Rb2PdI4 (I4/mmm)

Rb2PdI4 was built from Rb2PdH4 (I4/mmm) by replacing H by I.

How was it computed?
The geometry is from HSE06 (our DFT code, 420 eV cutoff) under symmetry constraints. Single-point runs followed with LAK (VASP). Values from r2SCAN (our DFT code) and the machine-learned potential SevenNet-0 follow a separate relaxation.

Computing times, on virtual CPUs of a shared AMD EPYC server
Method | k-points | One run
HSE06 (our DFT code) | 5×5×5 | 55 s on 6 CPUs
HSE06 (VASP) | 2×2×2 | not given
r2SCAN (our DFT code) | 5×5×5 | 92 s on 1 CPU
LAK (VASP) | 5×5×5 | not given
HISS (our DFT code) | 2×2×2 | 55 s on 1 CPU
SevenNet-0 | n/a | under 1 s on 1 CPU
One run is the wall time to compute the 7-atom cell from scratch, at fixed geometry with those k-points, plus any analysis of its bands, orbitals and charges, which differs between methods. Semilocal runs correct the energies, forces and stresses of HSE06 (VASP) and HISS (our DFT code) for a coarse k-mesh, and a single run's time leaves them out.

Spin-orbit coupling is left out of the properties listed below, though the crystal holds I. The formation energy's elemental references include the I2 molecule.

Where are the atoms?
Tetragonal, I4/mmm (No. 139), with a = 8.273 Å, c = 9.775 Å
I 8h (0.225, 0.225, 0)
Rb 4d (0, 1/2, 1/4)
Pd 2a (0, 0, 0)

Rb has 8 I at 3.82 Å; Pd has 4 I at 2.63 Å.

What does the calculation predict?
Property | Method and value
Band gap (eV) | HSE06 gives 2.00, r2SCAN gives 1.24, LAK gives 1.42
Formation energy (eV/atom) | HSE06 gives −1.211, r2SCAN gives −1.248, SevenNet-0 gives −1.134
Volume per atom (Å³) | HSE06 gives 47.79, r2SCAN gives 46.46, SevenNet-0 gives 48.70
Bulk modulus (GPa) | SevenNet-0 gives 8
Harmonic-mean electron mass (m_e) | r2SCAN gives 0.766
Harmonic-mean hole mass (m_e) | r2SCAN gives 0.90
Shear modulus (GPa) | SevenNet-0 gives 3
Debye temperature from elasticity (K) | SevenNet-0 gives 83

In HSE06 the gap is indirect; the valence edge is mainly I p. BLYP in our DFT code disagrees on the volume per atom, giving 53.26 Å³. Local-orbital PBEsol in the program SIESTA disagrees on the Debye temperature from elasticity, giving 104 K.

What is known of its stability?
At 0 K, HSE06 finds no imaginary vibration at the zone centre.